Relaxed structures: CsRbBr2

In CsRbBr2, a fraction x of the Cs atoms was replaced by K. Every composition used one cell of 12 atoms with 3 of these sites, and the atoms and the lattice relaxed.

CsRbBr2 (P4/mmm), relaxed in PBE (our DFT code):
{"group": "P4/mmm", "cell": {"a": 4.291, "c": 8.603}, "sites": [["Br", "2h", 0.5, 0.5, 0.2406], ["Cs", "1b", 0, 0, 0.5], ["Rb", "1a", 0, 0, 0]]}

CsRbBr2 (started in P4/mmm), relaxed in PBE+D3(BJ) (Quantum ESPRESSO):
{"group": "Cmmm", "cell": {"a": 5.941, "b": 5.942, "c": 8.429}, "sites": [["Br", "4l", 0, 0.5, 0.2398], ["Cs", "2d", 0, 0, 0.5], ["Rb", "2a", 0, 0, 0]]}

Cs2Rb3KBr6 (Cmmm), relaxed in PBE+D3(BJ) (Quantum ESPRESSO):
{"group": "Cmmm", "cell": {"a": 5.881, "b": 17.614, "c": 8.313}, "sites": [["Br", "4l", 0, 0.5, 0.2493], ["Br", "8n", 0, 0.1626, 0.2434], ["Cs", "4j", 0, 0.333, 0.5], ["K", "2d", 0, 0, 0.5], ["Rb", "2a", 0, 0, 0], ["Rb", "4i", 0, 0.3341, 0]]}

Cs2Rb3KBr6 (Cmmm), relaxed in r2SCAN (our DFT code):
{"group": "Cmmm", "cell": {"a": 5.914, "b": 17.721, "c": 8.361}, "sites": [["Br", "4l", 0, 0.5, 0.2488], ["Br", "8n", 0, 0.1626, 0.2429], ["Cs", "4j", 0, 0.3327, 0.5], ["K", "2d", 0, 0, 0.5], ["Rb", "2a", 0, 0, 0], ["Rb", "4i", 0, 0.3342, 0]]}

Cs2Rb3KBr6 (Cmmm), relaxed in LDA (SIESTA):
{"group": "Cmmm", "cell": {"a": 5.697, "b": 17.048, "c": 8.051}, "sites": [["Br", "4l", 0, 0.5, 0.2493], ["Br", "8n", 0, 0.1626, 0.2431], ["Cs", "4j", 0, 0.3324, 0.5], ["K", "2d", 0, 0, 0.5], ["Rb", "2a", 0, 0, 0], ["Rb", "4i", 0, 0.3336, 0]]}

RbKBr2 (P4/mmm), relaxed in PBE (our DFT code):
{"group": "P4/mmm", "cell": {"a": 4.117, "c": 8.248}, "sites": [["Br", "2h", 0.5, 0.5, 0.2574], ["K", "1b", 0, 0, 0.5], ["Rb", "1a", 0, 0, 0]]}

RbKBr2 (P4/mmm), relaxed in PBE+D3(BJ) (Quantum ESPRESSO):
{"group": "P4/mmm", "cell": {"a": 4.025, "c": 8.07}, "sites": [["Br", "2h", 0.5, 0.5, 0.2582], ["K", "1b", 0, 0, 0.5], ["Rb", "1a", 0, 0, 0]]}

RbKBr2 (P4/mmm), relaxed in r2SCAN (our DFT code):
{"group": "P4/mmm", "cell": {"a": 4.05, "c": 8.12}, "sites": [["Br", "2h", 0.5, 0.5, 0.2578], ["K", "1b", 0, 0, 0.5], ["Rb", "1a", 0, 0, 0]]}

RbKBr2 (started in P4/mmm), relaxed in LDA (SIESTA):
{"group": "Cmmm", "cell": {"a": 5.527, "b": 5.529, "c": 7.837}, "sites": [["Br", "4l", 0, 0.5, 0.2585], ["K", "2d", 0, 0, 0.5], ["Rb", "2a", 0, 0, 0]]}
